Relaxed structures: HfTiV2Ge2

In HfTiV2Ge2, a fraction x of the Ti atoms was replaced by Ta. Every composition used one cell of 12 atoms with 2 of these sites, and the atoms and the lattice relaxed.

HfTiV2Ge2 (Cmcm), relaxed in PBEsol (GPAW):
{"group": "Cmcm", "cell": {"a": 5.138, "b": 14.105, "c": 5.138}, "sites": [["Ge", "4c", 0, 0.117, 0.25], ["Ge", "4c", 0, 0.3796, 0.25], ["Hf", "4c", 0, 0.4279, 0.75], ["Ti", "4c", 0, 0.0746, 0.75], ["V", "8d", 0.25, 0.25, 0]]}

Hf2TaTiV4Ge4 (Amm2), relaxed in PBEsol (GPAW):
{"group": "Amm2", "cell": {"a": 5.136, "b": 5.136, "c": 14.133}, "sites": [["Ge", "2a", 0, 0, 0.5462], ["Ge", "2a", 0, 0, 0.8054], ["Ge", "2b", 0.5, 0, 0.0483], ["Ge", "2b", 0.5, 0, 0.3088], ["Hf", "2a", 0, 0, 0.9981], ["Hf", "2b", 0.5, 0, 0.8554], ["Ta", "2a", 0, 0, 0.3542], ["Ti", "2b", 0.5, 0, 0.5007], ["V", "8f", 0.2511, 0.2497, 0.6771]]}

HfTaV2Ge2 (Cmcm), relaxed in PBEsol (GPAW):
{"group": "Cmcm", "cell": {"a": 5.149, "b": 14.096, "c": 5.147}, "sites": [["Ge", "4c", 0, 0.1217, 0.25], ["Ge", "4c", 0, 0.3803, 0.25], ["Hf", "4c", 0, 0.0718, 0.75], ["Ta", "4c", 0, 0.4265, 0.75], ["V", "8d", 0.25, 0.25, 0]]}
